Relaxed structures: ZrTeSe

The Te and Se atoms of ZrTeSe were arranged in different patterns on the sites that they share. All patterns used one cell of 12 atoms with 8 of these sites, and the atoms and the lattice relaxed.

ZrTeSe (P1), relaxed in PBEsol:
12
Lattice="5.3998 -1.8599 0.0058 1.2102 1.8604 6.9817 0.0042 -7.4272 -0.0046" pbc="T T T"
Te 3.964 -7.429 0.781
Te 3.961 -3.715 0.783
Zr 0.907 -3.715 1.389
Zr 0.905 -0.001 1.391
Se 1.801 -5.572 3.113
Se 1.799 -1.858 3.115
Te 4.657 -5.569 3.822
Te 4.655 -1.856 3.825
Zr 5.899 -7.426 5.572
Zr 5.896 -3.712 5.574
Se 2.622 -3.711 6.266
Se 2.62 0.003 6.268

ZrTeSe (P1), P1 order with 67% unlike pairs, relaxed in PBEsol:
12
Lattice="5.4006 -1.8482 -0.0081 1.1973 1.862 6.9821 -0.0107 -7.4246 -0.0045" pbc="T T T"
Se 4.213 -3.71 0.669
Te 4.015 -7.406 0.8
Zr 0.979 -3.724 1.395
Zr 0.95 0.003 1.403
Se 1.856 -5.562 3.112
Se 1.862 -1.872 3.126
Te 4.718 -5.522 3.784
Te 4.721 -1.868 3.8
Zr 5.918 -7.409 5.558
Zr 5.927 -3.693 5.591
Te 2.854 0.001 6.169
Se 2.652 -3.701 6.283

ZrTeSe (P1), P1 order with 58% unlike pairs, relaxed in PBEsol:
12
Lattice="5.43 -1.8765 -0.0099 1.1892 1.8569 6.8914 0.0077 -7.4835 0.0137" pbc="T T T"
Se 4.215 -3.734 0.662
Te 4.07 -7.494 0.809
Zr 0.953 -0.017 1.395
Zr 0.909 -3.732 1.513
Se 1.942 -5.628 3.071
Se 1.879 -1.847 3.111
Te 4.709 -1.914 3.709
Se 4.848 -5.62 3.836
Zr 5.908 -7.482 5.431
Zr 5.893 -3.778 5.473
Te 2.785 -3.731 6.133
Te 2.796 -0.042 6.1

ZrTeSe (P1), P1 order with 54% unlike pairs, relaxed in PBEsol:
12
Lattice="5.3312 -1.8591 0.0149 1.2076 1.8523 7.0609 0.0009 -7.434 0.0062" pbc="T T T"
Se 4.072 -3.732 0.727
Te 3.982 -7.422 0.805
Zr 0.983 -3.606 1.332
Zr 0.93 -0.104 1.349
Se 1.852 -1.848 3.133
Te 1.956 -5.572 3.209
Te 4.799 -5.581 3.87
Te 4.679 -1.883 3.857
Zr 5.825 -7.525 5.738
Zr 5.898 -3.65 5.695
Se 2.706 -0.002 6.291
Se 2.68 -3.718 6.359
